Relaxed structures: CuInSe2

In CuInSe2, a fraction x of the Cu atoms was replaced by Ag. Every composition used one cell of 8 atoms with 2 of these sites, and the atoms and the lattice relaxed.

CuInSe2 (I-42d), relaxed in PBE (our DFT code):
{"group": "I-42d", "cell": {"a": 5.869, "c": 11.811}, "sites": [["Cu", "4a", 0, 0, 0], ["In", "4b", 0, 0, 0.5], ["Se", "8d", 0.2184, 0.25, 0.125]]}

CuAgIn2Se4 (I-4), relaxed in PBE (our DFT code):
{"group": "I-4", "cell": {"a": 6.006, "c": 12.03}, "sites": [["Ag", "2a", 0, 0, 0], ["Cu", "2c", 0, 0.5, 0.25], ["In", "2b", 0, 0, 0.5], ["In", "2d", 0, 0.5, 0.75], ["Se", "8g", 0.2342, 0.7356, 0.368]]}

CuAgIn2Se4 (I-4), relaxed in r2SCAN+rVV10 (our DFT code):
{"group": "I-4", "cell": {"a": 5.911, "c": 11.83}, "sites": [["Ag", "2a", 0, 0, 0], ["Cu", "2c", 0, 0.5, 0.25], ["In", "2b", 0, 0, 0.5], ["In", "2d", 0, 0.5, 0.75], ["Se", "8g", 0.2338, 0.737, 0.3678]]}

CuAgIn2Se4 (I-4), relaxed in LDA (CP2K):
{"group": "I-4", "cell": {"a": 5.851, "c": 11.738}, "sites": [["Ag", "2a", 0, 0, 0], ["Cu", "2c", 0, 0.5, 0.25], ["In", "2b", 0, 0, 0.5], ["In", "2d", 0, 0.5, 0.75], ["Se", "8g", 0.2319, 0.2651, 0.1316]]}

AgInSe2 (I-42d), relaxed in PBE (our DFT code):
{"group": "I-42d", "cell": {"a": 6.194, "c": 12.074}, "sites": [["Ag", "4a", 0, 0, 0], ["In", "4b", 0, 0, 0.5], ["Se", "8d", 0.2463, 0.25, 0.625]]}
